Relaxed structures: AlNbO4

In AlNbO4, one Al atom in 8 was replaced by Zn, Sn or Hg. All runs used one cell of 48 atoms, in which the atoms and the lattice relaxed.

Zn substituting for Al in AlNbO4 (Pbcn), 1 in 8, spin-polarized, relaxed in r2SCAN:
48
Lattice="-4.4907 0 -4.7798 4.4841 0 -4.7736 0 -11.3671 0" pbc="T T T"
Nb -0.006 -9.476 -8.359
Al -0.006 -6.437 -8.359
O -1.206 -10.713 -7.531
O -1.029 -7.782 -7.543
O -1.047 -5.035 -7.531
O -1.275 -2.158 -7.524
O 1.131 -0.764 -6.879
O 1.176 -9.123 -6.829
O 1.038 -6.312 -6.797
O 1.014 -3.572 -6.791
Al -2.248 -10.596 -5.972
Zn 2.24 -10.611 -5.969
Nb -2.248 -7.57 -5.972
Nb 2.24 -7.562 -5.969
Al 0.001 -4.939 -5.967
Nb -0.001 -1.912 -5.922
O -1.231 -9.229 -5.169
O -1.009 -3.578 -5.164
O -1.212 -0.647 -5.162
O 3.303 -9.123 -5.109
O -1.045 -6.33 -5.143
O 3.441 -6.312 -5.142
O 3.466 -3.572 -5.148
O 3.349 -0.764 -5.059
O -3.29 -10.713 -4.413
O -3.467 -7.782 -4.402
O 1.011 -7.794 -4.397
O -3.449 -5.035 -4.414
O 1.041 -5.028 -4.404
O -3.22 -2.158 -4.421
O 1.217 -2.124 -4.383
O 1.174 -10.743 -4.325
Nb -0.002 -9.448 -3.582
Al -0.002 -6.425 -3.582
Nb -2.267 -3.8 -3.587
Nb 2.262 -3.8 -3.578
Al -2.256 -0.76 -3.604
Al 2.251 -0.76 -3.561
O -1.179 -10.743 -2.84
O -1.016 -7.794 -2.768
O -1.046 -5.028 -2.761
O -1.222 -2.124 -2.782
O 1.226 -9.229 -1.996
O 1.04 -6.33 -2.022
O 1.004 -3.578 -2.001
O 1.207 -0.647 -2.003
Al -0.006 -4.939 -1.198
Nb -0.004 -1.912 -1.243

Zn substituting for Al in AlNbO4 (Pbcn), 1 in 8, spin-polarized, relaxed in PBEsol:
48
Lattice="-4.484 0 -4.7813 4.4799 0 -4.7773 0 -11.3603 0" pbc="T T T"
Nb -0.004 -9.462 -8.364
Al -0.004 -6.431 -8.364
O -1.199 -10.701 -7.537
O -1.028 -7.782 -7.545
O -1.047 -5.027 -7.537
O -1.27 -2.162 -7.522
O 1.128 -0.77 -6.883
O 1.173 -9.108 -6.836
O 1.042 -6.312 -6.798
O 1.015 -3.563 -6.797
Al -2.244 -10.591 -5.975
Zn 2.238 -10.604 -5.973
Nb -2.244 -7.574 -5.975
Nb 2.238 -7.57 -5.973
Al 0.004 -4.937 -5.971
Nb -0.001 -1.919 -5.927
O -1.226 -9.217 -5.17
O -1.009 -3.573 -5.164
O -1.206 -0.65 -5.167
O 3.304 -9.108 -5.11
O -1.045 -6.331 -5.148
O 3.435 -6.312 -5.148
O 3.462 -3.563 -5.149
O 3.349 -0.77 -5.064
O -3.288 -10.701 -4.414
O -3.459 -7.782 -4.405
O 1.013 -7.795 -4.403
O -3.44 -5.027 -4.414
O 1.044 -5.021 -4.404
O -3.217 -2.162 -4.428
O 1.216 -2.131 -4.386
O 1.174 -10.731 -4.324
Nb -0.002 -9.442 -3.584
Al -0.002 -6.422 -3.584
Nb -2.262 -3.788 -3.588
Nb 2.259 -3.788 -3.581
Al -2.251 -0.758 -3.605
Al 2.248 -0.758 -3.564
O -1.177 -10.731 -2.845
O -1.016 -7.795 -2.766
O -1.047 -5.021 -2.765
O -1.219 -2.131 -2.783
O 1.223 -9.217 -1.999
O 1.042 -6.331 -2.021
O 1.005 -3.573 -2.005
O 1.203 -0.65 -2.002
Al -0.007 -4.937 -1.198
Nb -0.002 -1.919 -1.241

Sn substituting for Al in AlNbO4 (Pbcn), 1 in 8, spin-polarized, relaxed in r2SCAN:
48
Lattice="-4.5059 0 -4.8037 4.492 0 -4.7908 0 -11.4186 0" pbc="T T T"
Nb -0.012 -9.474 -8.395
Al -0.012 -6.447 -8.395
O -1.197 -10.74 -7.571
O -1.032 -7.805 -7.586
O -1.065 -5.041 -7.562
O -1.268 -2.183 -7.554
O 1.132 -0.777 -6.902
O 1.173 -9.165 -6.829
O 1.015 -6.306 -6.841
O 1.012 -3.608 -6.806
Sn 2.241 -10.685 -5.993
Al -2.258 -10.62 -6
Nb -2.258 -7.616 -6
Nb 2.241 -7.475 -5.993
Al -0.043 -4.965 -5.984
Nb -0.069 -1.968 -5.926
O -1.254 -9.26 -5.19
O 3.308 -9.165 -5.158
O -1.053 -6.364 -5.162
O -1.009 -3.584 -5.19
O 3.47 -3.608 -5.18
O -1.229 -0.654 -5.212
O 3.467 -6.306 -5.146
O 3.35 -0.777 -5.085
O -3.319 -10.74 -4.429
O -3.484 -7.805 -4.414
O 1.033 -7.813 -4.44
O 1.037 -5.057 -4.427
O -3.451 -5.041 -4.438
O -3.249 -2.183 -4.446
O 1.223 -2.163 -4.394
O 1.186 -10.871 -4.313
Nb 2.284 -3.814 -3.655
Al -2.273 -0.802 -3.657
Nb -0.005 -9.407 -3.598
Al -0.005 -6.446 -3.598
Nb -2.294 -3.814 -3.541
Al 2.263 -0.802 -3.539
O -1.196 -10.871 -2.883
O -1.043 -7.813 -2.756
O -1.047 -5.057 -2.769
O -1.234 -2.163 -2.802
O 1.243 -9.26 -2.006
O 1.043 -6.364 -2.034
O 0.999 -3.584 -2.006
O 1.218 -0.654 -1.984
Nb 0.059 -1.968 -1.27
Al 0.033 -4.965 -1.212

Sn substituting for Al in AlNbO4 (Pbcn), 1 in 8, spin-polarized, relaxed in PBEsol:
48
Lattice="-4.4918 0 -4.8137 4.4813 0 -4.804 0 -11.3958 0" pbc="T T T"
Nb -0.009 -9.441 -8.415
Al -0.009 -6.431 -8.415
O -1.197 -10.713 -7.592
O -1.032 -7.802 -7.599
O -1.06 -5.032 -7.585
O -1.255 -2.189 -7.571
O 1.021 -6.313 -6.852
O 1.132 -0.77 -6.927
O 1.179 -9.14 -6.845
O 1.014 -3.595 -6.816
Sn 2.237 -10.677 -6.009
Al -2.25 -10.606 -6.013
Nb -2.25 -7.6 -6.013
Nb 2.237 -7.493 -6.009
Al -0.033 -4.956 -6.001
Nb -0.058 -1.981 -5.941
O -1.225 -9.242 -5.204
O 3.295 -9.14 -5.172
O -1.05 -6.356 -5.177
O 3.452 -6.313 -5.166
O -1.009 -3.578 -5.196
O 3.46 -3.595 -5.201
O -1.217 -0.655 -5.227
O 3.342 -0.77 -5.091
O -3.245 -2.189 -4.456
O -3.302 -10.713 -4.435
O -3.467 -7.802 -4.428
O 1.021 -7.816 -4.439
O -3.44 -5.032 -4.442
O 1.041 -5.048 -4.437
O 1.222 -2.148 -4.402
O 1.162 -10.803 -4.304
Nb 2.278 -3.789 -3.656
Al -2.274 -0.798 -3.68
Nb -0.004 -9.385 -3.607
Al -0.004 -6.416 -3.607
Nb -2.286 -3.789 -3.557
Al 2.266 -0.798 -3.534
O -1.17 -10.803 -2.91
O -1.029 -7.816 -2.774
O -1.049 -5.048 -2.776
O -1.23 -2.148 -2.812
O 1.218 -9.242 -2.009
O 1.042 -6.356 -2.036
O 1.001 -3.578 -2.018
O 1.209 -0.655 -1.987
Nb 0.05 -1.981 -1.272
Al 0.025 -4.956 -1.213

Hg substituting for Al in AlNbO4 (Pbcn), 1 in 8, relaxed in r2SCAN:
48
Lattice="-4.5015 0 -4.8171 4.4748 0 -4.7921 0 -11.4987 0" pbc="T T T"
Nb -0.023 -9.54 -8.408
Al -0.023 -6.5 -8.408
O -1.212 -10.814 -7.586
O -1.065 -7.828 -7.582
O -1.063 -5.089 -7.576
O -1.323 -2.248 -7.542
O 1.034 -0.915 -7.016
O 1.121 -9.071 -6.916
O 1.022 -6.355 -6.837
O 1.01 -3.649 -6.822
Hg 2.227 -10.771 -5.999
Al -2.261 -10.696 -6.012
Nb -2.261 -7.633 -6.012
Nb 2.227 -7.563 -5.999
Al -0.017 -4.998 -5.991
Nb -0.051 -1.992 -5.913
O -1.23 -9.327 -5.202
O -1.051 -6.401 -5.172
O 3.433 -6.355 -5.162
O -1 -3.64 -5.198
O 3.444 -3.649 -5.177
O -1.228 -0.653 -5.225
O 3.334 -9.071 -5.083
O 3.42 -0.915 -4.983
O -3.198 -2.248 -4.482
O -3.309 -10.814 -4.438
O 0.995 -7.876 -4.429
O -3.456 -7.828 -4.442
O -3.459 -5.089 -4.448
O 1.039 -5.096 -4.425
O 1.207 -2.145 -4.4
O 1.135 -10.905 -4.248
Al -2.295 -0.825 -3.691
Nb -0.01 -9.466 -3.603
Al -0.01 -6.455 -3.603
Nb -2.31 -3.846 -3.589
Nb 2.29 -3.846 -3.617
Al 2.275 -0.825 -3.516
O -1.155 -10.905 -2.958
O -1.015 -7.876 -2.778
O -1.059 -5.096 -2.782
O -1.227 -2.145 -2.807
O 1.21 -9.327 -2.005
O 1.031 -6.401 -2.035
O 0.98 -3.64 -2.009
O 1.208 -0.653 -1.982
Nb 0.031 -1.992 -1.293
Al -0.003 -4.998 -1.216

Hg substituting for Al in AlNbO4 (Pbcn), 1 in 8, relaxed in PBEsol:
48
Lattice="-4.4948 0 -4.8169 4.4693 0 -4.7929 0 -11.4855 0" pbc="T T T"
Nb -0.022 -9.522 -8.409
Al -0.022 -6.493 -8.409
O -1.207 -10.797 -7.589
O -1.064 -7.828 -7.581
O -1.064 -5.079 -7.579
O -1.315 -2.248 -7.538
O 1.032 -0.916 -7.015
O 1.118 -9.057 -6.914
O 1.024 -6.352 -6.836
O 1.009 -3.635 -6.822
Hg 2.225 -10.759 -6
Al -2.257 -10.683 -6.012
Nb -2.257 -7.635 -6.012
Nb 2.225 -7.567 -6
Al -0.018 -4.993 -5.992
Nb -0.049 -1.997 -5.915
O -1.226 -9.31 -5.202
O -1.052 -6.4 -5.174
O 3.426 -6.352 -5.165
O -1.003 -3.632 -5.193
O 3.441 -3.635 -5.178
O -1.222 -0.653 -5.228
O 3.332 -9.057 -5.086
O 3.418 -0.916 -4.985
O -3.199 -2.248 -4.486
O -3.307 -10.797 -4.436
O 0.997 -7.873 -4.431
O -3.45 -7.828 -4.443
O -3.45 -5.079 -4.446
O 1.041 -5.085 -4.423
O 1.206 -2.15 -4.4
O 1.133 -10.888 -4.248
Al -2.291 -0.821 -3.691
Nb -0.01 -9.45 -3.604
Al -0.01 -6.449 -3.604
Nb -2.304 -3.832 -3.588
Nb 2.285 -3.832 -3.619
Al 2.272 -0.821 -3.516
O -1.152 -10.888 -2.96
O -1.016 -7.873 -2.776
O -1.06 -5.085 -2.785
O -1.225 -2.15 -2.807
O 1.207 -9.31 -2.006
O 1.033 -6.4 -2.033
O 0.984 -3.632 -2.014
O 1.202 -0.653 -1.979
Nb 0.03 -1.997 -1.293
Al -0.001 -4.993 -1.215

Hg substituting for Al in AlNbO4 (Pbcn), 1 in 8, relaxed in r2SCAN+rVV10:
48
Lattice="-4.4903 0 -4.8079 4.4639 0 -4.7831 0 -11.4768 0" pbc="T T T"
Nb -0.023 -9.521 -8.392
Al -0.023 -6.487 -8.392
O -1.209 -10.796 -7.571
O -1.065 -7.815 -7.571
O -1.061 -5.081 -7.56
O -1.315 -2.242 -7.526
O 1.033 -0.909 -7.003
O 1.115 -9.054 -6.897
O 1.019 -6.341 -6.827
O 1.009 -3.639 -6.805
Hg 2.222 -10.751 -5.988
Al -2.255 -10.676 -6.001
Nb -2.255 -7.619 -6.001
Nb 2.222 -7.548 -5.988
Al -0.019 -4.988 -5.98
Nb -0.05 -1.988 -5.904
O -1.224 -9.309 -5.195
O -1.049 -6.388 -5.161
O -1.002 -3.634 -5.187
O 3.435 -3.639 -5.172
O -1.223 -0.648 -5.215
O 3.329 -9.054 -5.079
O 3.425 -6.341 -5.15
O 3.411 -0.909 -4.973
O -3.195 -2.242 -4.475
O -3.301 -10.796 -4.43
O 0.996 -7.861 -4.418
O -3.445 -7.815 -4.43
O -3.449 -5.081 -4.441
O 1.037 -5.089 -4.419
O 1.204 -2.143 -4.387
O 1.131 -10.888 -4.241
Al -2.29 -0.823 -3.685
Nb -0.01 -9.449 -3.597
Al -0.01 -6.444 -3.597
Nb -2.301 -3.838 -3.582
Nb 2.282 -3.838 -3.611
Al 2.27 -0.823 -3.508
O -1.151 -10.888 -2.953
O -1.016 -7.861 -2.776
O -1.057 -5.089 -2.775
O -1.223 -2.143 -2.806
O 1.204 -9.309 -1.998
O 1.029 -6.388 -2.032
O 0.982 -3.634 -2.006
O 1.204 -0.648 -1.978
Nb 0.031 -1.988 -1.289
Al -0.001 -4.988 -1.213
